Computed properties of SnSi5C4Ge2 (Pmm2)

The starting structure is that of SiC (F-43m), with 1/6 of the Si replaced by Sn and 1/3 of the C replaced by Ge in one ordered arrangement.

How was it computed?
PBE: plane-wave DFT (GPAW), gave the structure
PET-OMat-S: machine-learned potential, relaxed for itself

Computing times, on virtual CPUs of a shared server
Method | k-points | One run
PBE (GPAW) | 9×9×2 | 2.7 min on 2 CPUs
PET-OMat-S | n/a | under 1 s on 1 CPU
One run is the wall time to compute the 12-atom cell from scratch, at fixed geometry with those k-points, plus any analysis of its bands, orbitals and charges, which differs between methods.

The density of states is a broadened average over interpolated bands, and can be 20% or more from the value at the Fermi level itself. The formation energy's elemental references include diamond-cubic C.

What does the calculation predict?
Property | Method and value
Formation energy (eV/atom) | PBE gives 0.319, PET-OMat-S gives 0.285
Volume per atom (Å³) | PBE gives 14.60, PET-OMat-S gives 14.51
Bulk modulus (GPa) | PET-OMat-S gives 130
Density of states within 0.4 eV of E_F (states/eV per atom) | PBE gives 0.16

It has no band gap in PBE.

What is known of its stability?
At 0 K, PET-OMat-S finds no imaginary vibration in a supercell of 48 atoms. In PBE it is unstable against its elements.

Where are the atoms?
The crystal is orthorhombic (Pmm2). Its primitive cell in fractional coordinates:
a, b, c = 3.41, 3.404, 15.088 Å; α, β, γ = 90°, 90°, 90°
C 0.5 0.5 0.2008
C 0 0 0.3354
C 0.5 0.5 0.4679
C 0 0 0.6486
Si 0.5 0 0.2685
Si 0 0.5 0.403
Si 0 0.5 0.7122
Si 0.5 0 0.9241
Si 0 0.5 0.1346
Ge 0 0 0.0268
Ge 0.5 0.5 0.8204
Sn 0.5 0 0.5575